Relaxed structures: MnGa4

Biaxial strain was applied to MnGa4 in the (001) plane. Positive strain is tensile. The atoms and the rest of the lattice relaxed, so that the only stress is the imposed one.

MnGa4 (Im-3m), +1.2% biaxial strain in the (001) plane, spin-polarized, relaxed in PBE (VASP):
{"group": "I4/mmm", "cell": {"a": 5.679, "c": 5.568}, "sites": [["Ga", "8f", 0.25, 0.25, 0.25], ["Mn", "2a", 0, 0, 0]]}

MnGa4 (Im-3m), +2.4% biaxial strain in the (001) plane, spin-polarized, relaxed in PBE (VASP):
{"group": "I4/mmm", "cell": {"a": 5.746, "c": 5.533}, "sites": [["Ga", "8f", 0.25, 0.25, 0.25], ["Mn", "2a", 0, 0, 0]]}

MnGa4 (Im-3m), +3.6% biaxial strain in the (001) plane, spin-polarized, relaxed in PBE (VASP):
{"group": "I4/mmm", "cell": {"a": 5.813, "c": 5.502}, "sites": [["Ga", "8f", 0.25, 0.25, 0.25], ["Mn", "2a", 0, 0, 0]]}

MnGa4 (Im-3m), +3.6% biaxial strain in the (001) plane, other dimensions held, spin-polarized, relaxed in PBE (VASP):
{"group": "I4/mmm", "cell": {"a": 5.813, "c": 5.611}, "sites": [["Ga", "8f", 0.25, 0.25, 0.25], ["Mn", "2a", 0, 0, 0]]}
